Relaxed structures: NbRu2Al

In NbRu2Al, one Al atom in 8 was replaced by Ga, Cd or Sn. All runs used one cell of 32 atoms, in which the atoms and the lattice relaxed.

NbRu2Al (Fm-3m), relaxed in r2SCAN+SOC (our DFT code):
{"group": "Fm-3m", "cell": {"a": 6.154}, "sites": [["Al", "4b", 0, 0, 0.5], ["Nb", "4a", 0, 0, 0], ["Ru", "8c", 0.25, 0.25, 0.25]]}

NbRu2Al (Fm-3m), relaxed in mBEEF (VASP):
{"group": "Fm-3m", "cell": {"a": 6.119}, "sites": [["Al", "4b", 0, 0, 0.5], ["Nb", "4a", 0, 0, 0], ["Ru", "8c", 0.25, 0.25, 0.25]]}

Ga substituting for Al in NbRu2Al (Fm-3m), 1 in 8, relaxed in r2SCAN (our DFT code):
{"group": "Fm-3m", "cell": {"a": 12.309}, "sites": [["Al", "4a", 0, 0, 0], ["Al", "24d", 0, 0.25, 0.25], ["Ga", "4b", 0, 0, 0.5], ["Nb", "8c", 0.25, 0.25, 0.25], ["Nb", "24e", 0, 0, 0.2503], ["Ru", "32f", 0.1248, 0.1248, 0.1248], ["Ru", "32f", 0.1255, 0.1255, 0.3745]]}

Ga substituting for Al in NbRu2Al (Fm-3m), 1 in 8, relaxed in PBEsol (our DFT code):
{"group": "Fm-3m", "cell": {"a": 12.251}, "sites": [["Al", "4a", 0, 0, 0], ["Al", "24d", 0, 0.25, 0.25], ["Ga", "4b", 0, 0, 0.5], ["Nb", "8c", 0.25, 0.25, 0.25], ["Nb", "24e", 0, 0, 0.2504], ["Ru", "32f", 0.1248, 0.1248, 0.1248], ["Ru", "32f", 0.1255, 0.1255, 0.3745]]}

Ga substituting for Al in NbRu2Al (Fm-3m), 1 in 8, relaxed in r2SCAN+SOC (our DFT code):
{"group": "Fm-3m", "cell": {"a": 12.309}, "sites": [["Al", "4a", 0, 0, 0], ["Al", "24d", 0, 0.25, 0.25], ["Ga", "4b", 0, 0, 0.5], ["Nb", "8c", 0.25, 0.25, 0.25], ["Nb", "24e", 0, 0, 0.2503], ["Ru", "32f", 0.1248, 0.1248, 0.1248], ["Ru", "32f", 0.1255, 0.1255, 0.3745]]}

Ga substituting for Al in NbRu2Al (Fm-3m), 1 in 8, relaxed in mBEEF (VASP):
{"group": "Fm-3m", "cell": {"a": 12.241}, "sites": [["Al", "4a", 0, 0, 0], ["Al", "24d", 0, 0.25, 0.25], ["Ga", "4b", 0, 0, 0.5], ["Nb", "8c", 0.25, 0.25, 0.25], ["Nb", "24e", 0, 0, 0.2504], ["Ru", "32f", 0.1248, 0.1248, 0.1248], ["Ru", "32f", 0.1256, 0.1256, 0.3744]]}

Ga substituting for Al in NbRu2Al (Fm-3m), 1 in 8, relaxed in HSE06 (our DFT code):
{"group": "Fm-3m", "cell": {"a": 12.252}, "sites": [["Al", "4a", 0, 0, 0], ["Al", "24d", 0, 0.25, 0.25], ["Ga", "4b", 0, 0, 0.5], ["Nb", "8c", 0.25, 0.25, 0.25], ["Nb", "24e", 0, 0, 0.2503], ["Ru", "32f", 0.1248, 0.1248, 0.1248], ["Ru", "32f", 0.1256, 0.1256, 0.3744]]}

Cd substituting for Al in NbRu2Al (Fm-3m), 1 in 8, relaxed in r2SCAN (our DFT code):
{"group": "Fm-3m", "cell": {"a": 12.351}, "sites": [["Al", "4a", 0, 0, 0], ["Al", "24d", 0, 0.25, 0.25], ["Cd", "4b", 0, 0, 0.5], ["Nb", "8c", 0.25, 0.25, 0.25], ["Nb", "24e", 0, 0, 0.2501], ["Ru", "32f", 0.1242, 0.1242, 0.1242], ["Ru", "32f", 0.1281, 0.1281, 0.3719]]}

Cd substituting for Al in NbRu2Al (Fm-3m), 1 in 8, relaxed in PBEsol (our DFT code):
{"group": "Fm-3m", "cell": {"a": 12.291}, "sites": [["Al", "4a", 0, 0, 0], ["Al", "24d", 0, 0.25, 0.25], ["Cd", "4b", 0, 0, 0.5], ["Nb", "8c", 0.25, 0.25, 0.25], ["Nb", "24e", 0, 0, 0.2503], ["Ru", "32f", 0.1242, 0.1242, 0.1242], ["Ru", "32f", 0.1281, 0.1281, 0.3719]]}

Cd substituting for Al in NbRu2Al (Fm-3m), 1 in 8, relaxed in r2SCAN+SOC (our DFT code):
{"group": "Fm-3m", "cell": {"a": 12.351}, "sites": [["Al", "4a", 0, 0, 0], ["Al", "24d", 0, 0.25, 0.25], ["Cd", "4b", 0, 0, 0.5], ["Nb", "8c", 0.25, 0.25, 0.25], ["Nb", "24e", 0, 0, 0.2501], ["Ru", "32f", 0.1242, 0.1242, 0.1242], ["Ru", "32f", 0.1281, 0.1281, 0.3719]]}

Cd substituting for Al in NbRu2Al (Fm-3m), 1 in 8, relaxed in mBEEF (VASP):
{"group": "Fm-3m", "cell": {"a": 12.281}, "sites": [["Al", "4a", 0, 0, 0], ["Al", "24d", 0, 0.25, 0.25], ["Cd", "4b", 0, 0, 0.5], ["Nb", "8c", 0.25, 0.25, 0.25], ["Nb", "24e", 0, 0, 0.2502], ["Ru", "32f", 0.1242, 0.1242, 0.1242], ["Ru", "32f", 0.1283, 0.1283, 0.3717]]}

Cd substituting for Al in NbRu2Al (Fm-3m), 1 in 8, relaxed in HSE06 (our DFT code):
{"group": "Fm-3m", "cell": {"a": 12.293}, "sites": [["Al", "4a", 0, 0, 0], ["Al", "24d", 0, 0.25, 0.25], ["Cd", "4b", 0, 0, 0.5], ["Nb", "8c", 0.25, 0.25, 0.25], ["Nb", "24e", 0, 0, 0.2501], ["Ru", "32f", 0.1242, 0.1242, 0.1242], ["Ru", "32f", 0.128, 0.128, 0.372]]}

Sn substituting for Al in NbRu2Al (Fm-3m), 1 in 8, relaxed in r2SCAN (our DFT code):
{"group": "Fm-3m", "cell": {"a": 12.352}, "sites": [["Al", "4a", 0, 0, 0], ["Al", "24d", 0, 0.25, 0.25], ["Nb", "8c", 0.25, 0.25, 0.25], ["Nb", "24e", 0, 0, 0.2478], ["Ru", "32f", 0.1246, 0.1246, 0.1246], ["Ru", "32f", 0.127, 0.127, 0.373], ["Sn", "4b", 0, 0, 0.5]]}

Sn substituting for Al in NbRu2Al (Fm-3m), 1 in 8, relaxed in PBEsol (our DFT code):
{"group": "Fm-3m", "cell": {"a": 12.295}, "sites": [["Al", "4a", 0, 0, 0], ["Al", "24d", 0, 0.25, 0.25], ["Nb", "8c", 0.25, 0.25, 0.25], ["Nb", "24e", 0, 0, 0.2479], ["Ru", "32f", 0.1247, 0.1247, 0.1247], ["Ru", "32f", 0.1271, 0.1271, 0.3729], ["Sn", "4b", 0, 0, 0.5]]}

Sn substituting for Al in NbRu2Al (Fm-3m), 1 in 8, relaxed in r2SCAN+SOC (our DFT code):
{"group": "Fm-3m", "cell": {"a": 12.353}, "sites": [["Al", "4a", 0, 0, 0], ["Al", "24d", 0, 0.25, 0.25], ["Nb", "8c", 0.25, 0.25, 0.25], ["Nb", "24e", 0, 0, 0.2478], ["Ru", "32f", 0.1246, 0.1246, 0.1246], ["Ru", "32f", 0.127, 0.127, 0.373], ["Sn", "4b", 0, 0, 0.5]]}

Sn substituting for Al in NbRu2Al (Fm-3m), 1 in 8, relaxed in mBEEF (VASP):
{"group": "Fm-3m", "cell": {"a": 12.28}, "sites": [["Al", "4a", 0, 0, 0], ["Al", "24d", 0, 0.25, 0.25], ["Nb", "8c", 0.25, 0.25, 0.25], ["Nb", "24e", 0, 0, 0.2479], ["Ru", "32f", 0.1247, 0.1247, 0.1247], ["Ru", "32f", 0.127, 0.127, 0.373], ["Sn", "4b", 0, 0, 0.5]]}

Sn substituting for Al in NbRu2Al (Fm-3m), 1 in 8, relaxed in HSE06 (our DFT code):
{"group": "Fm-3m", "cell": {"a": 12.292}, "sites": [["Al", "4a", 0, 0, 0], ["Al", "24d", 0, 0.25, 0.25], ["Nb", "8c", 0.25, 0.25, 0.25], ["Nb", "24e", 0, 0, 0.2478], ["Ru", "32f", 0.1247, 0.1247, 0.1247], ["Ru", "32f", 0.1269, 0.1269, 0.3731], ["Sn", "4b", 0, 0, 0.5]]}
